Relaxed structures: Sn4S7Se

Biaxial strain was applied to Sn4S7Se in the (100) plane. Positive strain is tensile. Indices refer to the conventional cell of the ordered crystal (Cm). On the hexagonal axes of the simpler crystal in which S and Se aren't told apart, (100) is of the type {0001}. The atoms and the rest of the lattice relaxed, so that the only stress is the imposed one.

Sn4S7Se (Cm), -3% biaxial strain in the (100) plane, relaxed in PBE+D3(BJ) (VASP):
{"group": "Cm", "cell": {"a": 13.478, "b": 3.58, "c": 12.388, "beta": 117.34}, "sites": [["S", "2a", 0.126, 0, 0.8956], ["S", "2a", 0.1264, 0.5, 0.1463], ["S", "2a", 0.1284, 0.5, 0.6482], ["S", "2a", 0.1288, 0, 0.398], ["S", "2a", 0.374, 0, 0.8511], ["S", "2a", 0.3744, 0.5, 0.603], ["S", "2a", 0.3763, 0, 0.3571], ["Se", "2a", 0.3617, 0.5, 0.0986], ["Sn", "2a", 0.0023, 0.5, 0.2526], ["Sn", "2a", 0.0024, 0, 0.5018], ["Sn", "2a", 0.4997, 0.5, 0.9987], ["Sn", "2a", 0.4997, 0, 0.7489]]}

Sn4S7Se (Cm), -1.5% biaxial strain in the (100) plane, relaxed in PBE+D3(BJ) (VASP):
{"group": "Cm", "cell": {"a": 13.397, "b": 3.635, "c": 12.579, "beta": 117.97}, "sites": [["S", "2a", 0.1261, 0, 0.8954], ["S", "2a", 0.1265, 0.5, 0.1465], ["S", "2a", 0.128, 0.5, 0.6479], ["S", "2a", 0.1284, 0, 0.398], ["S", "2a", 0.3744, 0, 0.8515], ["S", "2a", 0.3744, 0.5, 0.6032], ["S", "2a", 0.3761, 0, 0.357], ["Se", "2a", 0.3618, 0.5, 0.0984], ["Sn", "2a", 0.0002, 0, 0.9988], ["Sn", "2a", 0.002, 0, 0.5017], ["Sn", "2a", 0.0022, 0.5, 0.2527], ["Sn", "2a", 0.4997, 0, 0.7489]]}

Sn4S7Se (Cm), +1.5% biaxial strain in the (100) plane, relaxed in PBE+D3(BJ) (VASP):
{"group": "Cm", "cell": {"a": 13.195, "b": 3.746, "c": 12.962, "beta": 119.32}, "sites": [["S", "2a", 0.1247, 0.5, 0.6431], ["S", "2a", 0.1251, 0.5, 0.1482], ["S", "2a", 0.1259, 0, 0.3966], ["S", "2a", 0.3718, 0.5, 0.602], ["S", "2a", 0.3719, 0, 0.3523], ["S", "2a", 0.3729, 0, 0.853], ["S", "2a", 0.3731, 0.5, 0.1047], ["Se", "2a", 0.1387, 0, 0.9023], ["Sn", "2a", 0, 0.5, 0.2511], ["Sn", "2a", 0.4983, 0, 0.7472], ["Sn", "2a", 0.4986, 0.5, 0.4984], ["Sn", "2a", 0.4989, 0.5, 0.0012]]}

Sn4S7Se (Cm), +3% biaxial strain in the (100) plane, relaxed in PBE+D3(BJ) (VASP):
{"group": "Cm", "cell": {"a": 13.068, "b": 3.801, "c": 13.089, "beta": 119.62}, "sites": [["S", "2a", 0.018, 0, 0.6433], ["S", "2a", 0.023, 0.5, 0.1483], ["S", "2a", 0.2302, 0.5, 0.6017], ["S", "2a", 0.2321, 0, 0.1045], ["S", "2a", 0.2704, 0, 0.3968], ["S", "2a", 0.4803, 0, 0.8526], ["S", "2a", 0.4806, 0.5, 0.3521], ["Se", "2a", 0.2634, 0.5, 0.9028], ["Sn", "2a", 0.0026, 0, 0.0011], ["Sn", "2a", 0.2486, 0, 0.7471], ["Sn", "2a", 0.2511, 0.5, 0.2511], ["Sn", "2a", 0.4996, 0, 0.4985]]}

Sn4S7Se (Cm), +3% biaxial strain in the (100) plane, other dimensions held, relaxed in PBE+D3(BJ) (VASP):
{"group": "Cm", "cell": {"a": 13.397, "b": 3.801, "c": 13.154, "beta": 119.32}, "sites": [["S", "2a", 0.1235, 0.5, 0.1452], ["S", "2a", 0.1244, 0, 0.8944], ["S", "2a", 0.1244, 0, 0.3959], ["S", "2a", 0.1252, 0.5, 0.6462], ["S", "2a", 0.3779, 0.5, 0.6054], ["S", "2a", 0.3783, 0, 0.8531], ["S", "2a", 0.3784, 0, 0.3587], ["Se", "2a", 0.3638, 0.5, 0.0988], ["Sn", "2a", 0.0008, 0.5, 0.7494], ["Sn", "2a", 0.0008, 0.5, 0.2524], ["Sn", "2a", 0.001, 0, 0.9987], ["Sn", "2a", 0.0014, 0, 0.5017]]}
